Relaxed structures: Ta4TiC5

In Ta4TiC5, every Ta atom was replaced by V, Cr, Nb or Hf. Each began in the structure of Ta4TiC5, and the atoms and the lattice relaxed within its symmetry.

Ta4TiC5 (R-3m), relaxed in PBEsol (our DFT code):
{"group": "R-3m", "cell": {"a": 3.123, "c": 38.172}, "sites": [["C", "3b", 0, 0, 0.5], ["C", "6c", 0, 0, 0.0992], ["C", "6c", 0, 0, 0.301], ["Ta", "6c", 0, 0, 0.2001], ["Ta", "6c", 0, 0, 0.3986], ["Ti", "3a", 0, 0, 0]]}

Ta4TiC5 (R-3m), relaxed in vdW-DF3-opt1 (Quantum ESPRESSO):
{"group": "R-3m", "cell": {"a": 3.133, "c": 38.289}, "sites": [["C", "3b", 0, 0, 0.5], ["C", "6c", 0, 0, 0.0992], ["C", "6c", 0, 0, 0.301], ["Ta", "6c", 0, 0, 0.2001], ["Ta", "6c", 0, 0, 0.3986], ["Ti", "3a", 0, 0, 0]]}

Ta4TiC5 (R-3m), relaxed in HSE06 (our DFT code):
{"group": "R-3m", "cell": {"a": 3.129, "c": 38.275}, "sites": [["C", "3b", 0, 0, 0.5], ["C", "6c", 0, 0, 0.0993], ["C", "6c", 0, 0, 0.3011], ["Ta", "6c", 0, 0, 0.2003], ["Ta", "6c", 0, 0, 0.3989], ["Ti", "3a", 0, 0, 0]]}

V4TiC5 (R-3m), relaxed in PBEsol (our DFT code):
{"group": "R-3m", "cell": {"a": 2.937, "c": 35.895}, "sites": [["C", "3b", 0, 0, 0.5], ["C", "6c", 0, 0, 0.1011], ["C", "6c", 0, 0, 0.2981], ["Ti", "3a", 0, 0, 0], ["V", "6c", 0, 0, 0.2003], ["V", "6c", 0, 0, 0.4019]]}

V4TiC5 (R-3m), relaxed in HSE06 (our DFT code):
{"group": "R-3m", "cell": {"a": 2.934, "c": 35.854}, "sites": [["C", "3b", 0, 0, 0.5], ["C", "6c", 0, 0, 0.1012], ["C", "6c", 0, 0, 0.298], ["Ti", "3a", 0, 0, 0], ["V", "6c", 0, 0, 0.2007], ["V", "6c", 0, 0, 0.4022]]}

Cr4TiC5 (R-3m), spin-polarized, relaxed in r2SCAN (our DFT code):
{"group": "R-3m", "cell": {"a": 2.963, "c": 35.768}, "sites": [["C", "3b", 0, 0, 0.5], ["C", "6c", 0, 0, 0.1012], ["C", "6c", 0, 0, 0.2976], ["Cr", "6c", 0, 0, 0.1999], ["Cr", "6c", 0, 0, 0.4007], ["Ti", "3a", 0, 0, 0]]}

Cr4TiC5 (R-3m), spin-polarized, relaxed in HSE06 (our DFT code):
{"group": "R-3m", "cell": {"a": 2.967, "c": 35.624}, "sites": [["C", "3b", 0, 0, 0.5], ["C", "6c", 0, 0, 0.1013], ["C", "6c", 0, 0, 0.298], ["Cr", "6c", 0, 0, 0.1999], ["Cr", "6c", 0, 0, 0.401], ["Ti", "3a", 0, 0, 0]]}

Nb4TiC5 (R-3m), relaxed in PBEsol (our DFT code):
{"group": "R-3m", "cell": {"a": 3.129, "c": 38.213}, "sites": [["C", "3b", 0, 0, 0.5], ["C", "6c", 0, 0, 0.0992], ["C", "6c", 0, 0, 0.3014], ["Nb", "6c", 0, 0, 0.2004], ["Nb", "6c", 0, 0, 0.399], ["Ti", "3a", 0, 0, 0]]}

Nb4TiC5 (R-3m), relaxed in HSE06 (our DFT code):
{"group": "R-3m", "cell": {"a": 3.131, "c": 38.283}, "sites": [["C", "3b", 0, 0, 0.5], ["C", "6c", 0, 0, 0.0994], ["C", "6c", 0, 0, 0.3014], ["Nb", "6c", 0, 0, 0.2007], ["Nb", "6c", 0, 0, 0.3994], ["Ti", "3a", 0, 0, 0]]}

Hf4TiC5 (R-3m), relaxed in r2SCAN (our DFT code):
{"group": "R-3m", "cell": {"a": 3.245, "c": 39.615}, "sites": [["C", "3b", 0, 0, 0.5], ["C", "6c", 0, 0, 0.0987], ["C", "6c", 0, 0, 0.3024], ["Hf", "6c", 0, 0, 0.2007], ["Hf", "6c", 0, 0, 0.398], ["Ti", "3a", 0, 0, 0]]}

Hf4TiC5 (R-3m), relaxed in vdW-DF3-opt1 (Quantum ESPRESSO):
{"group": "R-3m", "cell": {"a": 3.232, "c": 39.436}, "sites": [["C", "3b", 0, 0, 0.5], ["C", "6c", 0, 0, 0.0986], ["C", "6c", 0, 0, 0.3026], ["Hf", "6c", 0, 0, 0.2007], ["Hf", "6c", 0, 0, 0.3979], ["Ti", "3a", 0, 0, 0]]}

Hf4TiC5 (R-3m), relaxed in HSE06 (our DFT code):
{"group": "R-3m", "cell": {"a": 3.241, "c": 39.589}, "sites": [["C", "3b", 0, 0, 0.5], ["C", "6c", 0, 0, 0.0986], ["C", "6c", 0, 0, 0.3027], ["Hf", "6c", 0, 0, 0.2007], ["Hf", "6c", 0, 0, 0.3979], ["Ti", "3a", 0, 0, 0]]}

Hf4TiC5 (R-3m), held on the lattice of Ta4TiC5, relaxed in r2SCAN (our DFT code):
{"group": "R-3m", "cell": {"a": 3.14, "c": 38.4}, "sites": [["C", "3b", 0, 0, 0.5], ["C", "6c", 0, 0, 0.0986], ["C", "6c", 0, 0, 0.3028], ["Hf", "6c", 0, 0, 0.2007], ["Hf", "6c", 0, 0, 0.3978], ["Ti", "3a", 0, 0, 0]]}

Hf4TiC5 (R-3m), held on the lattice of Ta4TiC5, relaxed in PBEsol (our DFT code):
{"group": "R-3m", "cell": {"a": 3.123, "c": 38.172}, "sites": [["C", "3b", 0, 0, 0.5], ["C", "6c", 0, 0, 0.0985], ["C", "6c", 0, 0, 0.3029], ["Hf", "6c", 0, 0, 0.2008], ["Hf", "6c", 0, 0, 0.3977], ["Ti", "3a", 0, 0, 0]]}

Hf4TiC5 (R-3m), held on the lattice of Ta4TiC5, relaxed in HSE06 (our DFT code):
{"group": "R-3m", "cell": {"a": 3.129, "c": 38.273}, "sites": [["C", "3b", 0, 0, 0.5], ["C", "6c", 0, 0, 0.0985], ["C", "6c", 0, 0, 0.3031], ["Hf", "6c", 0, 0, 0.2008], ["Hf", "6c", 0, 0, 0.3977], ["Ti", "3a", 0, 0, 0]]}
